Relaxed structures: GeSc2Se2Te2

Biaxial strain was applied to a sheet of GeSc2Se2Te2 in its plane. Positive strain is tensile. Only the atoms relaxed in the strained cells.

A sheet of GeSc2Se2Te2, -1% biaxial strain in its plane, relaxed in rev-vdW-DF2 (VASP):
7
Lattice="1.9374 3.3556 0 -3.8747 0 0 0 0 23.7778" pbc="T T F"
Se 0 0 6.42
Ge -1.937 1.119 7.764
Te 0 2.237 10.249
Sc 0 0 11.998
Se -1.937 1.119 13.647
Sc 0 2.237 15.35
Te 0 0 17.054

A sheet of GeSc2Se2Te2, -0.5% biaxial strain in its plane, relaxed in rev-vdW-DF2 (VASP):
7
Lattice="1.9471 3.3725 0 -3.8943 0 0 0 0 23.7778" pbc="T T F"
Se 0 0 6.437
Ge -1.947 1.124 7.773
Te 0 2.248 10.257
Sc 0 0 11.997
Se -1.947 1.124 13.64
Sc 0 2.248 15.343
Te 0 0 17.034

A sheet of GeSc2Se2Te2, +0.5% biaxial strain in its plane, relaxed in rev-vdW-DF2 (VASP):
7
Lattice="1.9667 3.4064 0 -3.9334 0 0 0 0 23.7778" pbc="T T F"
Se 0 0 6.47
Ge -1.967 1.135 7.789
Te 0 2.271 10.274
Sc 0 0 11.994
Se -1.967 1.135 13.629
Sc 0 2.271 15.331
Te 0 0 16.996

A sheet of GeSc2Se2Te2, +1% biaxial strain in its plane, relaxed in rev-vdW-DF2 (VASP):
7
Lattice="1.9765 3.4234 0 -3.953 0 0 0 0 23.7778" pbc="T T F"
Se 0 0 6.487
Ge -1.976 1.141 7.797
Te 0 2.282 10.282
Sc 0 0 11.993
Se -1.976 1.141 13.623
Sc 0 2.282 15.322
Te 0 0 16.977
